Crystal record: C18H10Se2 (P21/c)

This crystal was modelled from C18H10S2 (P21/c) by replacing S by Se.

Our DFT code relaxed the cell in r2SCAN+D3(BJ), with our DFT code's soft PAW datasets, plane waves to 500 eV, Gaussian smearing of 0.02 eV. That geometry also served for G0W0@r2SCAN (VASP). A copy was also relaxed with rVV10 (our DFT code).

Computing times, on virtual CPUs of a shared AMD EPYC server
Method | k-points | One run
r2SCAN+D3(BJ) (our DFT code) | 3×4×2 | 69 s on 2 CPUs
rVV10 (our DFT code) | 3×4×2 | 53 s on 2 CPUs
r2SCAN+D4 (our DFT code) | 3×4×2 | 61 s on 2 CPUs
DD-PBE0 (VASP) | 2×2×1 | not given
HSE06+D3(BJ) (our DFT code) | 2×3×2 | 2.4 min on 2 CPUs
G0W0@r2SCAN (VASP) | 2×2×1 | not given
One run is the wall time to compute the 60-atom cell from scratch, at fixed geometry with those k-points, plus any analysis of its bands, orbitals and charges, which differs between methods. One run of DD-PBE0 (VASP) leaves out the run for its permittivity. Semilocal runs correct the energies, forces and stresses of HSE06+D3(BJ) (our DFT code) for a coarse k-mesh, and a single run's time leaves them out.

The G0W0@r2SCAN gap is rough, as its basis and k-mesh aren't fully converged. The formation energy's elemental references include diamond-cubic C.

The crystal is monoclinic, P21/c (No. 14), with a = 9.107 Å, b = 6.077 Å, c = 13.403 Å, β = 120.0°. Its sites are H 4e (0.443, 0.163, 0.3788), 4e (0.021, 0.298, 0.1252), 4e (0.027, 0.003, 0.2537), 4e (0.773, 0.189, 0.1949), 4e (0.591, 0.159, 0.2815); C 4e (0.468, 0.309, 0.4312), 4e (0.386, 0.344, 0.4937), 4e (0.416, 0.966, 0.0630), 4e (0.320, 0.960, 0.1220), 4e (0.212, 0.143, 0.0994), 4e (0.106, 0.159, 0.1459), 4e (0.110, 0.993, 0.2183), 4e (0.221, 0.815, 0.2459), 4e (0.675, 0.298, 0.3022); Se 4e (0.230, 0.349, 0.0013).

Property | r2SCAN+D3(BJ) | G0W0@r2SCAN | rVV10
Band gap (eV) | 2.33 | 3.81 | 2.04
Formation energy (eV/atom) | 0.014 | n/a | −0.017
Volume per atom (Å³) | 10.70 | n/a | 10.69
Bulk modulus (GPa) | n/a | n/a | 15

In r2SCAN+D3(BJ) the gap is nearly direct; the valence edge is mainly C p and Se p; the conduction edge is mainly C p.

At 0 K, r2SCAN+D3(BJ) finds no imaginary vibration at the zone centre.